Relaxed structures: Bi2SbTe4

In Bi2SbTe4, every Te atom was replaced by S or Se. Each began in the structure of Bi2SbTe4, and the atoms and the lattice relaxed within its symmetry.

Bi2SbTe4 (Imma), relaxed in PBEsol (our DFT code):
{"group": "Imma", "cell": {"a": 8.784, "b": 12.268, "c": 8.867}, "sites": [["Bi", "4a", 0, 0, 0], ["Bi", "4d", 0.25, 0.25, 0.75], ["Sb", "4b", 0, 0, 0.5], ["Te", "4e", 0, 0.25, 0.0029], ["Te", "4e", 0, 0.25, 0.497], ["Te", "8g", 0.25, 0.0066, 0.25]]}

Bi2SbTe4 (Imma), relaxed in HSE06 (our DFT code):
{"group": "Imma", "cell": {"a": 8.796, "b": 12.347, "c": 9.0}, "sites": [["Bi", "4a", 0, 0, 0], ["Bi", "4d", 0.25, 0.25, 0.75], ["Sb", "4b", 0, 0, 0.5], ["Te", "4e", 0, 0.25, 0.5012], ["Te", "4e", 0, 0.25, 0.9983], ["Te", "8g", 0.25, 0.005, 0.25]]}

Bi2SbTe4 (Imma), relaxed in LDA (CP2K):
{"group": "Imma", "cell": {"a": 8.774, "b": 12.235, "c": 8.814}, "sites": [["Bi", "4a", 0, 0, 0], ["Bi", "4d", 0.25, 0.25, 0.75], ["Sb", "4b", 0, 0, 0.5], ["Te", "4e", 0, 0.25, 0.0037], ["Te", "4e", 0, 0.25, 0.4963], ["Te", "8g", 0.25, 0.0065, 0.25]]}

Bi2SbS4 (Imma), unstable to distortion according to a learned potential, relaxed in PBEsol (our DFT code):
{"group": "Imma", "cell": {"a": 7.867, "b": 11.054, "c": 8.317}, "sites": [["Bi", "4a", 0, 0, 0], ["Bi", "4d", 0.25, 0.25, 0.75], ["S", "4e", 0, 0.25, 0.5091], ["S", "4e", 0, 0.25, 0.9902], ["S", "8g", 0.25, 0.005, 0.25], ["Sb", "4b", 0, 0, 0.5]]}

Bi2SbS4 (Imma), unstable to distortion according to a learned potential, relaxed in HSE06 (our DFT code):
{"group": "Imma", "cell": {"a": 7.811, "b": 11.106, "c": 8.499}, "sites": [["Bi", "4a", 0, 0, 0], ["Bi", "4d", 0.25, 0.25, 0.75], ["S", "4e", 0, 0.25, 0.5132], ["S", "4e", 0, 0.25, 0.986], ["S", "8g", 0.25, 0.0039, 0.25], ["Sb", "4b", 0, 0, 0.5]]}

Bi2SbS4 (Imma), unstable to distortion according to a learned potential, relaxed in LDA (CP2K) (doubtful: it relaxed to a cell whose proportions differ from the given one's by over 8%):
{"group": "Imma", "cell": {"a": 8.124, "b": 11.023, "c": 7.934}, "sites": [["Bi", "4a", 0, 0, 0], ["Bi", "4d", 0.25, 0.25, 0.75], ["S", "4e", 0, 0.25, 0.5044], ["S", "4e", 0, 0.25, 0.9954], ["S", "8g", 0.25, 0.0051, 0.25], ["Sb", "4b", 0, 0, 0.5]]}

Bi2SbSe4 (Imma), unstable to distortion according to a learned potential, relaxed in PBEsol (our DFT code):
{"group": "Imma", "cell": {"a": 8.162, "b": 11.517, "c": 8.571}, "sites": [["Bi", "4a", 0, 0, 0], ["Bi", "4d", 0.25, 0.25, 0.75], ["Sb", "4b", 0, 0, 0.5], ["Se", "4e", 0, 0.25, 0.5043], ["Se", "4e", 0, 0.25, 0.9956], ["Se", "8g", 0.25, 0.0059, 0.25]]}

Bi2SbSe4 (Imma), unstable to distortion according to a learned potential, relaxed in HSE06 (our DFT code):
{"group": "Imma", "cell": {"a": 8.124, "b": 11.575, "c": 8.736}, "sites": [["Bi", "4a", 0, 0, 0], ["Bi", "4d", 0.25, 0.25, 0.75], ["Sb", "4b", 0, 0, 0.5], ["Se", "4e", 0, 0.25, 0.5081], ["Se", "4e", 0, 0.25, 0.9915], ["Se", "8g", 0.25, 0.0047, 0.25]]}

Bi2SbSe4 (Imma), unstable to distortion according to a learned potential, relaxed in LDA (CP2K):
{"group": "Imma", "cell": {"a": 8.244, "b": 11.464, "c": 8.391}, "sites": [["Bi", "4a", 0, 0, 0], ["Bi", "4d", 0.25, 0.25, 0.75], ["Sb", "4b", 0, 0, 0.5], ["Se", "4e", 0, 0.25, 0.5025], ["Se", "4e", 0, 0.25, 0.9974], ["Se", "8g", 0.25, 0.0059, 0.25]]}

Bi2SbSe4 (Imma), held on the lattice of Bi2SbTe4, relaxed in r2SCAN (our DFT code):
{"group": "Imma", "cell": {"a": 8.868, "b": 12.408, "c": 9.016}, "sites": [["Bi", "4a", 0, 0, 0], ["Bi", "4d", 0.25, 0.25, 0.75], ["Sb", "4b", 0, 0, 0.5], ["Se", "4e", 0, 0.25, 0.5237], ["Se", "4e", 0, 0.25, 0.9759], ["Se", "8g", 0.25, 0.0067, 0.75]]}

Bi2SbSe4 (Imma), held on the lattice of Bi2SbTe4, relaxed in PBEsol (our DFT code):
{"group": "Imma", "cell": {"a": 8.784, "b": 12.268, "c": 8.868}, "sites": [["Bi", "4a", 0, 0, 0], ["Bi", "4d", 0.25, 0.25, 0.75], ["Sb", "4b", 0, 0, 0.5], ["Se", "4e", 0, 0.25, 0.5213], ["Se", "4e", 0, 0.25, 0.9782], ["Se", "8g", 0.25, 0.006, 0.75]]}

Bi2SbSe4 (Imma), held on the lattice of Bi2SbTe4, relaxed in HSE06 (our DFT code):
{"group": "Imma", "cell": {"a": 8.799, "b": 12.347, "c": 8.995}, "sites": [["Bi", "4a", 0, 0, 0], ["Bi", "4d", 0.25, 0.25, 0.75], ["Sb", "4b", 0, 0, 0.5], ["Se", "4e", 0, 0.25, 0.5241], ["Se", "4e", 0, 0.25, 0.9754], ["Se", "8g", 0.25, 0.0067, 0.75]]}

Bi2SbSe4 (Imma), held on the lattice of Bi2SbTe4, relaxed in LDA (CP2K):
{"group": "Imma", "cell": {"a": 8.774, "b": 12.235, "c": 8.812}, "sites": [["Bi", "4a", 0, 0, 0], ["Bi", "4d", 0.25, 0.25, 0.75], ["Sb", "4b", 0, 0, 0.5], ["Se", "4e", 0, 0.25, 0.521], ["Se", "4e", 0, 0.25, 0.9785], ["Se", "8g", 0.25, 0.0063, 0.75]]}
